Relaxed structures: Hf2TiN3

In Hf2TiN3, one Hf atom in 10 was replaced by Zr or Sn. All runs used one cell of 30 atoms, in which the atoms and the lattice relaxed.

Zr substituting for Hf in Hf2TiN3 (I4/mmm), 1 in 10, relaxed in PBE (VASP):
{"group": "I4", "cell": {"a": 7.058, "c": 13.428}, "sites": [["Hf", "2a", 0, 0, 0.2606], ["Hf", "8c", 0.0999, 0.7001, 0.7598], ["Hf", "8c", 0.1017, 0.6996, 0.4406], ["N", "2a", 0, 0, 0.1024], ["N", "2a", 0, 0, 0.4331], ["N", "2a", 0, 0, 0.765], ["N", "8c", 0.1, 0.7, 0.6002], ["N", "8c", 0.1002, 0.7, 0.267], ["N", "8c", 0.101, 0.6959, 0.9327], ["Ti", "2a", 0, 0, 0.5998], ["Ti", "8c", 0.0997, 0.7007, 0.0994], ["Zr", "2a", 0, 0, 0.9407]]}

Sn substituting for Hf in Hf2TiN3 (I4/mmm), 1 in 10, relaxed in PBE (VASP):
{"group": "I4", "cell": {"a": 7.076, "c": 13.459}, "sites": [["Hf", "2a", 0, 0, 0.2615], ["Hf", "8c", 0.1007, 0.7041, 0.4394], ["Hf", "8c", 0.1009, 0.6983, 0.7581], ["N", "2a", 0, 0, 0.0993], ["N", "2a", 0, 0, 0.432], ["N", "2a", 0, 0, 0.7675], ["N", "8c", 0.099, 0.6996, 0.934], ["N", "8c", 0.1007, 0.6997, 0.2676], ["N", "8c", 0.1045, 0.699, 0.5986], ["Sn", "2a", 0, 0, 0.9396], ["Ti", "2a", 0, 0, 0.596], ["Ti", "8c", 0.1059, 0.6906, 0.1033]]}
